Crystal record: Cs4SiCN4 (C2/m)

Cs4SiCN4 was derived from K2CN2 (C2/m) by replacing 50% of the C by Si in an ordered pattern, then replacing K by Cs.

We optimised the atoms and lattice with plane-wave r2SCAN in our DFT code, keeping the symmetry. We then ran the hybrid HSE06 (our DFT code) on the result. For comparison we relaxed it with PBEsol (our DFT code) and the machine-learned potential PET-MAD-S 1.6.

Computing times, on virtual CPUs of a shared Intel Xeon server
Method | k-points | One run
r2SCAN (our DFT code) | 5×5×5 | 5.8 min on 2 CPUs
PBEsol (our DFT code) | 5×5×5 | 2.4 min on 1 CPU
HLE17 (VASP) | 5×5×5 | not given
r2SCAN+SOC (our DFT code) | 5×5×5 | 4.5 min on 2 CPUs
SCAN0 (VASP) | 3×3×3 | not given
HSE06 (our DFT code) | 3×3×3 | 2.3 min on 1 CPU
PET-MAD-S 1.6 | n/a | under 1 s on 1 CPU
One run is the wall time to compute the 10-atom cell from scratch, at fixed geometry with those k-points, plus any analysis of its bands, orbitals and charges, which differs between methods.

The formation energy's elemental references include diamond-cubic C.

Monoclinic, C2/m (No. 12), with a = 12.886 Å, b = 6.443 Å, c = 6.475 Å, β = 97.9°
Si 2a (0, 0, 0)
C 2d (0, 1/2, 1/2)
N 4i (0.8793, 0, 0.034), 4i (0.4120, 0, 0.557)
Cs 4i (0.3574, 0, 0.047), 4i (0.1588, 0, 0.502)

At 0 K, r2SCAN finds no imaginary vibration at the zone centre.

Property | Method and value
Band gap (eV) | r2SCAN gives 1.57, HSE06 gives 2.29, PBEsol gives 1.24
Formation energy (eV/atom) | r2SCAN gives −0.377, PBEsol gives −0.293, PET-MAD-S 1.6 gives −0.403
Volume per atom (Å³) | r2SCAN gives 26.63, PBEsol gives 25.53, PET-MAD-S 1.6 gives 26.89
Mean static permittivity | r2SCAN gives 9.9
Bulk modulus (GPa) | PBEsol gives 23, PET-MAD-S 1.6 gives 20
Harmonic-mean electron mass (m_e) | r2SCAN gives 0.623, PBEsol gives 0.589
Long-wavelength refractive index | r2SCAN gives 1.77
Shear modulus (GPa) | PBEsol gives 7, PET-MAD-S 1.6 gives 7

In r2SCAN the gap is direct; the valence edge is mainly N p. SCAN0 typically makes a semiconductor's gap 0.7 eV too wide. The hybrid SCAN0 in the program VASP disagrees on the band gap, giving 3.22 eV.